Relaxed structures: HfSn2GeO8

In HfSn2GeO8, every Hf atom was replaced by Si, Ti or Zr. Each began in the structure of HfSn2GeO8, and the atoms and the lattice relaxed within its symmetry.

HfSn2GeO8 (Cmm2), relaxed in LDA+U (SIESTA):
{"group": "Cmm2", "cell": {"a": 6.591, "b": 6.633, "c": 6.299}, "sites": [["Ge", "2a", 0, 0, 0.0002], ["Hf", "2b", 0, 0.5, 0.2414], ["O", "4d", 0.1915, 0.5, 0.499], ["O", "4d", 0.2099, 0.5, 0.0048], ["O", "4e", 0, 0.1883, 0.7658], ["O", "4e", 0, 0.1895, 0.2315], ["Sn", "2a", 0, 0, 0.4987], ["Sn", "2b", 0, 0.5, 0.7577]]}

SiSn2GeO8 (Cmm2), relaxed in LDA (GPAW):
{"group": "Cmm2", "cell": {"a": 6.339, "b": 6.354, "c": 5.978}, "sites": [["Ge", "2a", 0, 0, 0.0111], ["O", "4d", 0.1828, 0.5, 0.4727], ["O", "4d", 0.1955, 0.5, 0.0256], ["O", "4e", 0, 0.1865, 0.7658], ["O", "4e", 0, 0.2098, 0.2359], ["Si", "2b", 0, 0.5, 0.2433], ["Sn", "2a", 0, 0, 0.4903], ["Sn", "2b", 0, 0.5, 0.7554]]}

SiSn2GeO8 (Cmm2), relaxed in LDA+U (SIESTA):
{"group": "Cmm2", "cell": {"a": 6.368, "b": 6.385, "c": 6.057}, "sites": [["Ge", "2a", 0, 0, 0.0123], ["O", "4d", 0.1813, 0.5, 0.4701], ["O", "4d", 0.1948, 0.5, 0.0283], ["O", "4e", 0, 0.1851, 0.767], ["O", "4e", 0, 0.2113, 0.2347], ["Si", "2b", 0, 0.5, 0.2426], ["Sn", "2a", 0, 0, 0.4893], ["Sn", "2b", 0, 0.5, 0.7557]]}

TiSn2GeO8 (Cmm2), relaxed in r2SCAN (VASP):
{"group": "Cmm2", "cell": {"a": 6.556, "b": 6.558, "c": 6.142}, "sites": [["Ge", "2a", 0, 0, 0.9959], ["O", "4d", 0.188, 0, 0.2333], ["O", "4d", 0.1961, 0, 0.7684], ["O", "4e", 0, 0.2944, 0.9873], ["O", "4e", 0, 0.3106, 0.5093], ["Sn", "2a", 0, 0, 0.505], ["Sn", "2b", 0, 0.5, 0.2431], ["Ti", "2b", 0, 0.5, 0.7594]]}

TiSn2GeO8 (Cmm2), relaxed in LDA (GPAW):
{"group": "Cmm2", "cell": {"a": 6.491, "b": 6.493, "c": 6.091}, "sites": [["Ge", "2a", 0, 0, 0.9959], ["O", "4d", 0.1886, 0, 0.2346], ["O", "4d", 0.1968, 0, 0.7673], ["O", "4e", 0, 0.2948, 0.9868], ["O", "4e", 0, 0.3106, 0.5093], ["Sn", "2a", 0, 0, 0.5054], ["Sn", "2b", 0, 0.5, 0.2434], ["Ti", "2b", 0, 0.5, 0.7593]]}

TiSn2GeO8 (Cmm2), relaxed in PBE (VASP):
{"group": "Cmm2", "cell": {"a": 6.649, "b": 6.65, "c": 6.205}, "sites": [["Ge", "2a", 0, 0, 0.0048], ["O", "4d", 0.1885, 0.5, 0.4896], ["O", "4d", 0.2033, 0.5, 0.0141], ["O", "4e", 0, 0.1878, 0.7658], ["O", "4e", 0, 0.1964, 0.2329], ["Sn", "2a", 0, 0, 0.4948], ["Sn", "2b", 0, 0.5, 0.7558], ["Ti", "2b", 0, 0.5, 0.24]]}

TiSn2GeO8 (Cmm2), relaxed in LDA+U (SIESTA):
{"group": "Cmm2", "cell": {"a": 6.527, "b": 6.533, "c": 6.196}, "sites": [["Ge", "2a", 0, 0, 0.0048], ["O", "4d", 0.1879, 0.5, 0.489], ["O", "4d", 0.2048, 0.5, 0.0139], ["O", "4e", 0, 0.1871, 0.7665], ["O", "4e", 0, 0.197, 0.2318], ["Sn", "2a", 0, 0, 0.4946], ["Sn", "2b", 0, 0.5, 0.7572], ["Ti", "2b", 0, 0.5, 0.2409]]}

ZrSn2GeO8 (Cmm2), relaxed in LDA (GPAW):
{"group": "Cmm2", "cell": {"a": 6.57, "b": 6.614, "c": 6.219}, "sites": [["Ge", "2a", 0, 0, 0.9983], ["O", "4d", 0.194, 0.5, 0.5033], ["O", "4d", 0.2107, 0.5, 0.001], ["O", "4e", 0, 0.1874, 0.2323], ["O", "4e", 0, 0.1898, 0.7645], ["Sn", "2a", 0, 0, 0.4998], ["Sn", "2b", 0, 0.5, 0.7573], ["Zr", "2b", 0, 0.5, 0.2423]]}

ZrSn2GeO8 (Cmm2), relaxed in PBE (VASP):
{"group": "Cmm2", "cell": {"a": 6.726, "b": 6.774, "c": 6.344}, "sites": [["Ge", "2a", 0, 0, 0.9989], ["O", "4d", 0.1933, 0.5, 0.5023], ["O", "4d", 0.2096, 0.5, 0.0013], ["O", "4e", 0, 0.1872, 0.2329], ["O", "4e", 0, 0.189, 0.7647], ["Sn", "2a", 0, 0, 0.5003], ["Sn", "2b", 0, 0.5, 0.7566], ["Zr", "2b", 0, 0.5, 0.242]]}

ZrSn2GeO8 (Cmm2), relaxed in LDA+U (SIESTA):
{"group": "Cmm2", "cell": {"a": 6.609, "b": 6.657, "c": 6.319}, "sites": [["Ge", "2a", 0, 0, 0.9992], ["O", "4d", 0.1921, 0.5, 0.5014], ["O", "4d", 0.2109, 0.5, 0.0029], ["O", "4e", 0, 0.1878, 0.2311], ["O", "4e", 0, 0.1885, 0.7656], ["Sn", "2a", 0, 0, 0.4993], ["Sn", "2b", 0, 0.5, 0.7579], ["Zr", "2b", 0, 0.5, 0.2414]]}

TiSn2GeO8 (Cmm2), held on the lattice of HfSn2GeO8, relaxed in r2SCAN (VASP):
{"group": "Cmm2", "cell": {"a": 6.622, "b": 6.66, "c": 6.258}, "sites": [["Ge", "2a", 0, 0, 0.0048], ["O", "4d", 0.1884, 0.5, 0.4906], ["O", "4d", 0.2034, 0.5, 0.0128], ["O", "4e", 0, 0.187, 0.767], ["O", "4e", 0, 0.1946, 0.2318], ["Sn", "2a", 0, 0, 0.4952], ["Sn", "2b", 0, 0.5, 0.7562], ["Ti", "2b", 0, 0.5, 0.2396]]}

TiSn2GeO8 (Cmm2), held on the lattice of HfSn2GeO8, relaxed in LDA (GPAW):
{"group": "Cmm2", "cell": {"a": 6.565, "b": 6.603, "c": 6.213}, "sites": [["Ge", "2a", 0, 0, 0.0048], ["O", "4d", 0.1882, 0.5, 0.4905], ["O", "4d", 0.2028, 0.5, 0.0133], ["O", "4e", 0, 0.1874, 0.7659], ["O", "4e", 0, 0.1952, 0.2328], ["Sn", "2a", 0, 0, 0.4948], ["Sn", "2b", 0, 0.5, 0.7558], ["Ti", "2b", 0, 0.5, 0.2396]]}

TiSn2GeO8 (Cmm2), held on the lattice of HfSn2GeO8, relaxed in PBE (VASP):
{"group": "Cmm2", "cell": {"a": 6.71, "b": 6.748, "c": 6.327}, "sites": [["Ge", "2a", 0, 0, 0.0055], ["O", "4d", 0.1875, 0.5, 0.4895], ["O", "4d", 0.2009, 0.5, 0.0141], ["O", "4e", 0, 0.1868, 0.7661], ["O", "4e", 0, 0.1947, 0.2331], ["Sn", "2a", 0, 0, 0.495], ["Sn", "2b", 0, 0.5, 0.755], ["Ti", "2b", 0, 0.5, 0.2389]]}

TiSn2GeO8 (Cmm2), held on the lattice of HfSn2GeO8, relaxed in LDA+U (SIESTA):
{"group": "Cmm2", "cell": {"a": 6.591, "b": 6.633, "c": 6.299}, "sites": [["Ge", "2a", 0, 0, 0.0054], ["O", "4d", 0.1869, 0.5, 0.4887], ["O", "4d", 0.2028, 0.5, 0.014], ["O", "4e", 0, 0.1863, 0.7665], ["O", "4e", 0, 0.1959, 0.2322], ["Sn", "2a", 0, 0, 0.4948], ["Sn", "2b", 0, 0.5, 0.7566], ["Ti", "2b", 0, 0.5, 0.2405]]}
